Relaxed structures: GaAl4Sb5

Biaxial strain was applied to GaAl4Sb5 in the (0001) plane. Positive strain is tensile. Indices refer to the conventional cell of the ordered crystal (R3m). On the cubic axes of the simpler crystal in which Al and Ga aren't told apart, (0001) is of the type {111}. The atoms and the rest of the lattice relaxed, so that the only stress is the imposed one.

GaAl4Sb5 (R3m), -0.75% biaxial strain in the (0001) plane, relaxed in PBE (VASP):
{"group": "R3m", "cell": {"a": 4.373, "c": 54.119}, "sites": [["Al", "3a", 0, 0, 0.0002], ["Al", "3a", 0, 0, 0.2001], ["Al", "3a", 0, 0, 0.6001], ["Al", "3a", 0, 0, 0.7999], ["Ga", "3a", 0, 0, 0.4001], ["Sb", "3a", 0, 0, 0.05], ["Sb", "3a", 0, 0, 0.2499], ["Sb", "3a", 0, 0, 0.4498], ["Sb", "3a", 0, 0, 0.65], ["Sb", "3a", 0, 0, 0.8498]]}

GaAl4Sb5 (R3m), +0.75% biaxial strain in the (0001) plane, relaxed in PBE (VASP):
{"group": "R3m", "cell": {"a": 4.439, "c": 53.716}, "sites": [["Al", "3a", 0, 0, 0.1999], ["Al", "3a", 0, 0, 0.5999], ["Al", "3a", 0, 0, 0.7998], ["Al", "3a", 0, 0, 0.9999], ["Ga", "3a", 0, 0, 0.3999], ["Sb", "3a", 0, 0, 0.0502], ["Sb", "3a", 0, 0, 0.2501], ["Sb", "3a", 0, 0, 0.4501], ["Sb", "3a", 0, 0, 0.6502], ["Sb", "3a", 0, 0, 0.8501]]}

GaAl4Sb5 (R3m), +1.5% biaxial strain in the (0001) plane, relaxed in PBE (VASP):
{"group": "R3m", "cell": {"a": 4.472, "c": 53.522}, "sites": [["Al", "3a", 0, 0, 0.1998], ["Al", "3a", 0, 0, 0.5998], ["Al", "3a", 0, 0, 0.7997], ["Al", "3a", 0, 0, 0.9998], ["Ga", "3a", 0, 0, 0.3998], ["Sb", "3a", 0, 0, 0.0502], ["Sb", "3a", 0, 0, 0.2502], ["Sb", "3a", 0, 0, 0.4502], ["Sb", "3a", 0, 0, 0.6503], ["Sb", "3a", 0, 0, 0.8502]]}

GaAl4Sb5 (R3m), +1.5% biaxial strain in the (0001) plane, other dimensions held, relaxed in PBE (VASP):
{"group": "R3m", "cell": {"a": 4.472, "c": 53.915}, "sites": [["Al", "3a", 0, 0, 0.1998], ["Al", "3a", 0, 0, 0.5999], ["Al", "3a", 0, 0, 0.7997], ["Al", "3a", 0, 0, 0.9999], ["Ga", "3a", 0, 0, 0.3999], ["Sb", "3a", 0, 0, 0.0502], ["Sb", "3a", 0, 0, 0.2502], ["Sb", "3a", 0, 0, 0.4501], ["Sb", "3a", 0, 0, 0.6502], ["Sb", "3a", 0, 0, 0.8501]]}
